Relaxed structures: LiPdAgIn

Films of LiPdAgIn with (110) faces were cut to different thicknesses. Each has the bulk's composition, and bare surfaces. The in-plane lattice was held at the bulk's, and all atoms relaxed.

The (110) surface of LiPdAgIn (F-43m), 4.5 Å film, relaxed in PBEsol (GPAW):
8
Lattice="6.3696 0 0 0 4.504 0 0 0 15.252" pbc="T T F"
Ag 1.759 0 6.33
In 4.566 0 6.315
Li 0.03 2.252 6.366
Pd 3.199 2.252 6.938
Pd 0.014 0 8.314
Li 3.215 0 8.886
In 1.381 2.252 8.937
Ag 4.944 2.252 8.922

The (110) surface of LiPdAgIn (F-43m), 6.8 Å film, relaxed in PBEsol (GPAW):
12
Lattice="6.3696 0 0 0 4.504 0 0 0 17.504" pbc="T T F"
Li 0.067 2.252 6.258
In 4.703 0 6.476
Ag 1.621 0 6.565
Pd 3.191 2.252 6.647
Li 3.16 0 8.752
Pd 6.346 0 8.752
In 1.493 2.252 8.752
Ag 4.869 2.252 8.752
Ag 1.621 0 10.939
Pd 3.191 2.252 10.857
In 4.703 0 11.028
Li 0.067 2.252 11.246

The (110) surface of LiPdAgIn (F-43m), 9.0 Å film, relaxed in PBEsol (GPAW):
16
Lattice="6.3696 0 0 0 4.504 0 0 0 19.7559" pbc="T T F"
In 4.682 0 6.409
Li 0.04 2.252 6.369
Ag 1.651 0 6.555
Pd 3.224 2.252 6.639
Li 3.195 0 8.738
Pd 6.332 0 8.678
In 1.565 2.252 8.776
Ag 4.79 2.252 8.843
Ag 1.605 0 10.913
In 4.75 0 10.98
Li 0.01 2.252 11.018
Pd 3.147 2.252 11.077
Pd 0.039 0 13.117
Ag 4.836 2.252 13.201
In 1.497 2.252 13.347
Li 3.225 0 13.387
